AlGaPN (I-4m2)

AlGaPN was modelled from GaN (Fm-3m) by replacing 50% of the N by P in an ordered pattern, then replacing 50% of the Ga by Al in an ordered pattern.

How was it computed?
We optimised the atoms and lattice with plane-wave r2SCAN in our DFT code, keeping the symmetry. For comparison we relaxed it with the hybrid HSE06 (our DFT code) and the machine-learned potential PET-OMAD-S.

Computing times, on virtual CPUs of a shared Intel Xeon server
Method | k-points | One run
r2SCAN (our DFT code) | 9×9×9 | 98 s on 1 CPU
r2SCAN (VASP) | 9×9×9 | not given
r2SCAN+rVV10 (VASP) | 9×9×9 | not given
HSE06 (our DFT code) | 7×7×7 | 1.7 min on 4 CPUs
PET-OMAD-S | n/a | under 1 s on 1 CPU
One run is the wall time to compute the 8-atom cell from scratch, at fixed geometry with those k-points, plus any analysis of its bands, orbitals and charges, which differs between methods.

A machine-learned potential finds that this structure, once disturbed, distorts and gains at least 410 meV per atom. The formation energy's elemental references include orthorhombic P. HSE06 tends to make a metal's bands too wide and its moments too large, so a GGA is often nearer to measurement. The density of states is a broadened average over interpolated bands, and can be 20% or more from the value at the Fermi level itself.

Where are the atoms?
data_AlGaPN
_symmetry_space_group_name_H-M 'I-4m2'
_symmetry_Int_Tables_number 119
_cell_length_a 4.699
_cell_length_b 4.699
_cell_length_c 9.372
_cell_angle_alpha 90
_cell_angle_beta 90
_cell_angle_gamma 90
loop_
_atom_site_label
_atom_site_fract_x
_atom_site_fract_y
_atom_site_fract_z
P1 0 0 0.2493
N1 0.5 0 0.0136
Al1 0 0 0
Ga1 0 0 0.5
Al2 0.5 0 0.25
Ga2 0 0.5 0.25

What does the calculation predict?
Method | Formation energy (eV/atom) | Volume per atom (Å³) | Density of states within 0.4 eV of E_F (states/eV per atom)
r2SCAN | 0.042 | 12.93 | 0.28
HSE06 | 0.122 | 12.84 | 0.22
PET-OMAD-S | 0.020 | 12.90 | n/a

It has no band gap in r2SCAN, and the states at the Fermi level are mainly N p and P p. It has none in HSE06 either. GAM in the program VASP disagrees on the formation energy, giving 0.562 eV/atom.

What is known of its stability?
At 0 K, r2SCAN finds it unstable, with imaginary vibration at the zone centre (down to 306i cm⁻¹). In r2SCAN it is unstable against its elements.